Relaxed structures: Co3NiSi8

A uniaxial stress strained Co3NiSi8 along [001]. Positive strain is tensile. Indices refer to the conventional cell of the ordered crystal (C2/m). On the cubic axes of the simpler crystal in which Co and Ni aren't told apart, [001] is of the type <211>. The atoms and the rest of the lattice relaxed, so that the only stress is the imposed one.

Co3NiSi8 (C2/m), relaxed in PBE (GPAW):
{"group": "C2/m", "cell": {"a": 12.635, "b": 3.804, "c": 6.584, "beta": 100.05}, "sites": [["Co", "2a", 0, 0, 0], ["Co", "4i", 0.2495, 0, 0.7488], ["Ni", "2d", 0, 0.5, 0.5], ["Si", "4i", 0.0638, 0, 0.6917], ["Si", "4i", 0.0642, 0.5, 0.1842], ["Si", "4i", 0.188, 0, 0.0626], ["Si", "4i", 0.1891, 0.5, 0.5628]]}

Co3NiSi8 (C2/m), -1.2% uniaxial strain along [001], relaxed in PBE (GPAW):
{"group": "C2/m", "cell": {"a": 12.678, "b": 3.822, "c": 6.505, "beta": 100.24}, "sites": [["Co", "2a", 0, 0, 0], ["Co", "4i", 0.2494, 0, 0.7488], ["Ni", "2d", 0, 0.5, 0.5], ["Si", "4i", 0.0642, 0, 0.6904], ["Si", "4i", 0.0647, 0.5, 0.1832], ["Si", "4i", 0.1875, 0, 0.0638], ["Si", "4i", 0.1885, 0.5, 0.5639]]}

Co3NiSi8 (C2/m), -2.4% uniaxial strain along [001], relaxed in PBE (GPAW):
{"group": "C2/m", "cell": {"a": 12.728, "b": 3.84, "c": 6.426, "beta": 100.4}, "sites": [["Co", "2a", 0, 0, 0], ["Co", "4i", 0.2494, 0, 0.7488], ["Ni", "2d", 0, 0.5, 0.5], ["Si", "4i", 0.0647, 0, 0.6891], ["Si", "4i", 0.0653, 0.5, 0.1821], ["Si", "4i", 0.187, 0, 0.065], ["Si", "4i", 0.1879, 0.5, 0.5649]]}

Co3NiSi8 (C2/m), -3.6% uniaxial strain along [001], relaxed in PBE (GPAW):
{"group": "C2/m", "cell": {"a": 12.78, "b": 3.857, "c": 6.348, "beta": 100.53}, "sites": [["Co", "2a", 0, 0, 0], ["Co", "4i", 0.2493, 0, 0.7489], ["Ni", "2d", 0, 0.5, 0.5], ["Si", "4i", 0.0653, 0, 0.6878], ["Si", "4i", 0.066, 0.5, 0.1809], ["Si", "4i", 0.1864, 0, 0.0662], ["Si", "4i", 0.1872, 0.5, 0.5661]]}

Co3NiSi8 (C2/m), -3.6% uniaxial strain along [001], other dimensions held, relaxed in PBE (GPAW):
{"group": "C2/m", "cell": {"a": 12.622, "b": 3.803, "c": 6.347, "beta": 99.7}, "sites": [["Co", "2a", 0, 0, 0], ["Co", "4i", 0.2495, 0, 0.7489], ["Ni", "2d", 0, 0.5, 0.5], ["Si", "4i", 0.065, 0, 0.6879], ["Si", "4i", 0.0656, 0.5, 0.1812], ["Si", "4i", 0.1866, 0, 0.066], ["Si", "4i", 0.1875, 0.5, 0.5661]]}
